Relaxed structures: Sr3Hf2O7

Hydrostatic pressure was applied to Sr3Hf2O7. The atoms and the lattice relaxed at each pressure.

Sr3Hf2O7 (I4/mmm), unstable to distortion according to a learned potential, relaxed in SCAN (VASP):
{"group": "I4/mmm", "cell": {"a": 4.081, "c": 20.862}, "sites": [["Hf", "4e", 0, 0, 0.099], ["O", "2a", 0, 0, 0], ["O", "4e", 0, 0, 0.1977], ["O", "8g", 0, 0.5, 0.0974], ["Sr", "2b", 0, 0, 0.5], ["Sr", "4e", 0, 0, 0.3136]]}

Sr3Hf2O7 (I4/mmm), at 1.5 GPa, relaxed in r2SCAN (VASP):
{"group": "I4/mmm", "cell": {"a": 4.082, "c": 20.828}, "sites": [["Hf", "4e", 0, 0, 0.0994], ["O", "2a", 0, 0, 0], ["O", "4e", 0, 0, 0.1982], ["O", "8g", 0, 0.5, 0.0976], ["Sr", "2b", 0, 0, 0.5], ["Sr", "4e", 0, 0, 0.3136]]}

Sr3Hf2O7 (I4/mmm), at 1.5 GPa, relaxed in PBEsol (VASP):
{"group": "I4/mmm", "cell": {"a": 4.073, "c": 20.705}, "sites": [["Hf", "4e", 0, 0, 0.0997], ["O", "2a", 0, 0, 0], ["O", "4e", 0, 0, 0.1989], ["O", "8g", 0, 0.5, 0.0978], ["Sr", "2b", 0, 0, 0.5], ["Sr", "4e", 0, 0, 0.3138]]}

Sr3Hf2O7 (I4/mmm), at 3 GPa, relaxed in r2SCAN (VASP):
{"group": "I4/mmm", "cell": {"a": 4.07, "c": 20.758}, "sites": [["Hf", "4e", 0, 0, 0.0994], ["O", "2a", 0, 0, 0], ["O", "4e", 0, 0, 0.1985], ["O", "8g", 0, 0.5, 0.0976], ["Sr", "2b", 0, 0, 0.5], ["Sr", "4e", 0, 0, 0.3136]]}

Sr3Hf2O7 (I4/mmm), at 3 GPa, relaxed in PBEsol (VASP):
{"group": "I4/mmm", "cell": {"a": 4.061, "c": 20.634}, "sites": [["Hf", "4e", 0, 0, 0.0998], ["O", "2a", 0, 0, 0], ["O", "4e", 0, 0, 0.1991], ["O", "8g", 0, 0.5, 0.0977], ["Sr", "2b", 0, 0, 0.5], ["Sr", "4e", 0, 0, 0.3139]]}

Sr3Hf2O7 (I4/mmm), at 4.5 GPa, relaxed in r2SCAN (VASP):
{"group": "I4/mmm", "cell": {"a": 4.058, "c": 20.69}, "sites": [["Hf", "4e", 0, 0, 0.0995], ["O", "2a", 0, 0, 0], ["O", "4e", 0, 0, 0.1987], ["O", "8g", 0, 0.5, 0.0975], ["Sr", "2b", 0, 0, 0.5], ["Sr", "4e", 0, 0, 0.3137]]}

Sr3Hf2O7 (I4/mmm), at 4.5 GPa, relaxed in PBEsol (VASP):
{"group": "I4/mmm", "cell": {"a": 4.049, "c": 20.566}, "sites": [["Hf", "4e", 0, 0, 0.0999], ["O", "2a", 0, 0, 0], ["O", "4e", 0, 0, 0.1994], ["O", "8g", 0, 0.5, 0.0977], ["Sr", "2b", 0, 0, 0.5], ["Sr", "4e", 0, 0, 0.3139]]}

Sr3Hf2O7 (I4/mmm), at 6 GPa, relaxed in r2SCAN (VASP):
{"group": "I4/mmm", "cell": {"a": 4.047, "c": 20.625}, "sites": [["Hf", "4e", 0, 0, 0.0996], ["O", "2a", 0, 0, 0], ["O", "4e", 0, 0, 0.1989], ["O", "8g", 0, 0.5, 0.0975], ["Sr", "2b", 0, 0, 0.5], ["Sr", "4e", 0, 0, 0.3137]]}

Sr3Hf2O7 (I4/mmm), at 6 GPa, relaxed in PBEsol (VASP):
{"group": "I4/mmm", "cell": {"a": 4.037, "c": 20.5}, "sites": [["Hf", "4e", 0, 0, 0.0999], ["O", "2a", 0, 0, 0], ["O", "4e", 0, 0, 0.1996], ["O", "8g", 0, 0.5, 0.0976], ["Sr", "2b", 0, 0, 0.5], ["Sr", "4e", 0, 0, 0.314]]}

Sr3Hf2O7 (I4/mmm), at 6 GPa, relaxed in SCAN (VASP):
{"group": "I4/mmm", "cell": {"a": 4.034, "c": 20.586}, "sites": [["Hf", "4e", 0, 0, 0.0994], ["O", "2a", 0, 0, 0], ["O", "4e", 0, 0, 0.1987], ["O", "8g", 0, 0.5, 0.0973], ["Sr", "2b", 0, 0, 0.5], ["Sr", "4e", 0, 0, 0.3138]]}
